Relaxed structures: RhIn

In RhIn, a fraction x of the Rh atoms was replaced by La. Every composition used one cell of 8 atoms with 4 of these sites, and the atoms and the lattice relaxed.

RhIn (Pm-3m), relaxed in BEEF-vdW (VASP):
{"group": "Pm-3m", "cell": {"a": 3.255}, "sites": [["In", "1b", 0.5, 0.5, 0.5], ["Rh", "1a", 0, 0, 0]]}

RhIn (Pm-3m), relaxed in LAK (VASP):
{"group": "Pm-3m", "cell": {"a": 3.264}, "sites": [["In", "1b", 0.5, 0.5, 0.5], ["Rh", "1a", 0, 0, 0]]}

LaRh3In4 (Im-3m), unstable to distortion according to a learned potential, relaxed in PBEsol (our DFT code):
{"group": "Im-3m", "cell": {"a": 6.779}, "sites": [["In", "8c", 0.25, 0.25, 0.25], ["La", "2a", 0, 0, 0], ["Rh", "6b", 0, 0, 0.5]]}

LaRh3In4 (Im-3m), unstable to distortion according to a learned potential, relaxed in BEEF-vdW (VASP):
{"group": "Im-3m", "cell": {"a": 6.971}, "sites": [["In", "8c", 0.25, 0.25, 0.25], ["La", "2a", 0, 0, 0], ["Rh", "6b", 0, 0, 0.5]]}

LaRh3In4 (Im-3m), unstable to distortion according to a learned potential, relaxed in LAK (VASP):
{"group": "Im-3m", "cell": {"a": 7.006}, "sites": [["In", "8c", 0.25, 0.25, 0.25], ["La", "2a", 0, 0, 0], ["Rh", "6b", 0, 0, 0.5]]}

La3RhIn4 (Im-3m), unstable to distortion according to a learned potential, relaxed in PBEsol (our DFT code):
{"group": "Im-3m", "cell": {"a": 7.515}, "sites": [["In", "8c", 0.25, 0.25, 0.25], ["La", "6b", 0, 0, 0.5], ["Rh", "2a", 0, 0, 0]]}

La3RhIn4 (Im-3m), unstable to distortion according to a learned potential, relaxed in BEEF-vdW (VASP):
{"group": "Im-3m", "cell": {"a": 7.712}, "sites": [["In", "8c", 0.25, 0.25, 0.25], ["La", "6b", 0, 0, 0.5], ["Rh", "2a", 0, 0, 0]]}

LaIn (Pm-3m), relaxed in LAK (VASP):
{"group": "Pm-3m", "cell": {"a": 4.053}, "sites": [["In", "1b", 0.5, 0.5, 0.5], ["La", "1a", 0, 0, 0]]}
